Computed properties of Ta4RhSn (I422)

Ta4RhSn was built from Ta4CoGa (I422) by replacing Co by Rh, then replacing Ga by Sn.

PBEsol: plane-wave DFT, gave the structure
HSE06: hybrid DFT, relaxed for itself
MACE-MPA-0: machine-learned potential, relaxed for itself
r2SCAN: meta-GGA DFT, relaxed for itself

Computing times, on virtual CPUs of a shared AMD EPYC server
Method | k-points | One run
PBEsol | 10×10×10 | 58 s on 1 CPU
r2SCAN | 10×10×10 | 48 s on 1 CPU
HSE12s | 8×8×8 | 58 s on 8 CPUs
HSE06 | 8×8×8 | 52 s on 8 CPUs
MACE-MPA-0 | n/a | under 1 s on 1 CPU
PBEsol+DMFT (w2dynamics) | 10×10×10 | not given
One run is the wall time to compute the 6-atom cell from scratch, at fixed geometry with those k-points, plus any analysis of its bands, orbitals and charges, which differs between methods. DMFT's k-points and times are for primitive cells, which can have fewer atoms, and one run covers its bands and all the iterations of its loop.

HSE06 tends to make a metal's bands too wide and its moments too large, so a GGA is often nearer to measurement. The density of states is a broadened average over interpolated bands, and can be 20% or more from the value at the Fermi level itself.

The crystal is tetragonal (I422). Its primitive cell in extended XYZ format, in Å:
6
Lattice="-3.2035 3.2035 2.6118 3.2035 -3.2035 2.6118 3.2035 3.2035 -2.6118" pbc="T T T"
Rh 0 0 0
Sn 0 0 2.612
Ta 0.971 4.174 1.306
Ta 2.233 0.971 1.306
Ta -0.971 2.233 1.306
Ta 4.174 -0.971 1.306

At 0 K, PBEsol finds it unstable against strain.

Property | Method and value
Formation energy (eV/atom) | PBEsol gives −0.009, HSE06 gives −0.106, MACE-MPA-0 gives −0.006, r2SCAN gives −0.016
Volume per atom (Å³) | PBEsol gives 17.87, HSE06 gives 18.10, MACE-MPA-0 gives 18.55, r2SCAN gives 18.18
Bulk modulus (GPa) | MACE-MPA-0 gives 225, r2SCAN gives 208
Density of states at E_F (states/eV per atom) | PBEsol gives 0.85, HSE06 gives 0.66, r2SCAN gives 0.79
Shear modulus (GPa) | MACE-MPA-0 gives 43, r2SCAN gives 22
Highest phonon at Γ (cm⁻¹) | PBEsol gives 296, HSE06 gives 295, MACE-MPA-0 gives 284, r2SCAN gives 293

It has no band gap in PBEsol, and the states at the Fermi level are mainly Ta d. It has none in HSE12s or HSE06 either. Dynamical mean-field theory (PBEsol+DMFT in w2dynamics; U = 4.5 eV and J = 0.67 eV on Rh d) describes the paramagnet at 600 K. Such results depend on U and J. The paramagnet is a Fermi liquid. It has a mass enhancement of 1.0 and no large unscreened d moment.